Relaxed structures: La4Ni3O8

In La4Ni3O8, every Ni atom was replaced by Pd or Pt. Each began in the structure of La4Ni3O8, and the atoms and the lattice relaxed within its symmetry.

La4Ni3O8 (I4/mmm), spin-polarized, relaxed in HSE06:
{"group": "I4/mmm", "cell": {"a": 3.961, "c": 26.029}, "sites": [["La", "4e", 0, 0, 0.2989], ["La", "4e", 0, 0, 0.4337], ["Ni", "2a", 0, 0, 0], ["Ni", "4e", 0, 0, 0.125], ["O", "4c", 0, 0.5, 0], ["O", "4d", 0, 0.5, 0.25], ["O", "8g", 0, 0.5, 0.1252]]}

La4Pd3O8 (I4/mmm), relaxed in PBEsol:
{"group": "I4/mmm", "cell": {"a": 4.101, "c": 25.462}, "sites": [["La", "4e", 0, 0, 0.2973], ["La", "4e", 0, 0, 0.4332], ["O", "4c", 0, 0.5, 0], ["O", "4d", 0, 0.5, 0.25], ["O", "8g", 0, 0.5, 0.1261], ["Pd", "2a", 0, 0, 0], ["Pd", "4e", 0, 0, 0.1224]]}

La4Pd3O8 (I4/mmm), relaxed in HSE06:
{"group": "I4/mmm", "cell": {"a": 4.127, "c": 25.695}, "sites": [["La", "4e", 0, 0, 0.2969], ["La", "4e", 0, 0, 0.4331], ["O", "4c", 0, 0.5, 0], ["O", "4d", 0, 0.5, 0.25], ["O", "8g", 0, 0.5, 0.1251], ["Pd", "2a", 0, 0, 0], ["Pd", "4e", 0, 0, 0.1256]]}

La4Pt3O8 (I4/mmm), unstable to distortion according to a learned potential, relaxed in PBEsol:
{"group": "I4/mmm", "cell": {"a": 4.107, "c": 25.852}, "sites": [["La", "4e", 0, 0, 0.2963], ["La", "4e", 0, 0, 0.433], ["O", "4c", 0, 0.5, 0], ["O", "4d", 0, 0.5, 0.25], ["O", "8g", 0, 0.5, 0.1284], ["Pt", "2a", 0, 0, 0], ["Pt", "4e", 0, 0, 0.1185]]}

La4Pt3O8 (I4/mmm), unstable to distortion according to a learned potential, relaxed in HSE06:
{"group": "I4/mmm", "cell": {"a": 4.134, "c": 26.044}, "sites": [["La", "4e", 0, 0, 0.2958], ["La", "4e", 0, 0, 0.4329], ["O", "4c", 0, 0.5, 0], ["O", "4d", 0, 0.5, 0.25], ["O", "8g", 0, 0.5, 0.1256], ["Pt", "2a", 0, 0, 0], ["Pt", "4e", 0, 0, 0.1255]]}

La4Pt3O8 (I4/mmm), held on the lattice of La4Ni3O8, relaxed in r2SCAN:
{"group": "I4/mmm", "cell": {"a": 3.949, "c": 26.235}, "sites": [["La", "4e", 0, 0, 0.2977], ["La", "4e", 0, 0, 0.4331], ["O", "4c", 0, 0.5, 0], ["O", "4d", 0, 0.5, 0.25], ["O", "8g", 0, 0.5, 0.1303], ["Pt", "2a", 0, 0, 0], ["Pt", "4e", 0, 0, 0.1186]]}

La4Pt3O8 (I4/mmm), held on the lattice of La4Ni3O8, relaxed in PBEsol:
{"group": "I4/mmm", "cell": {"a": 3.901, "c": 26.05}, "sites": [["La", "4e", 0, 0, 0.2979], ["La", "4e", 0, 0, 0.4333], ["O", "4c", 0, 0.5, 0], ["O", "4d", 0, 0.5, 0.25], ["O", "8g", 0, 0.5, 0.131], ["Pt", "2a", 0, 0, 0], ["Pt", "4e", 0, 0, 0.117]]}

La4Pt3O8 (I4/mmm), held on the lattice of La4Ni3O8, relaxed in HSE06:
{"group": "I4/mmm", "cell": {"a": 3.961, "c": 26.035}, "sites": [["La", "4e", 0, 0, 0.2974], ["La", "4e", 0, 0, 0.433], ["O", "4c", 0, 0.5, 0], ["O", "4d", 0, 0.5, 0.25], ["O", "8g", 0, 0.5, 0.1291], ["Pt", "2a", 0, 0, 0], ["Pt", "4e", 0, 0, 0.1204]]}
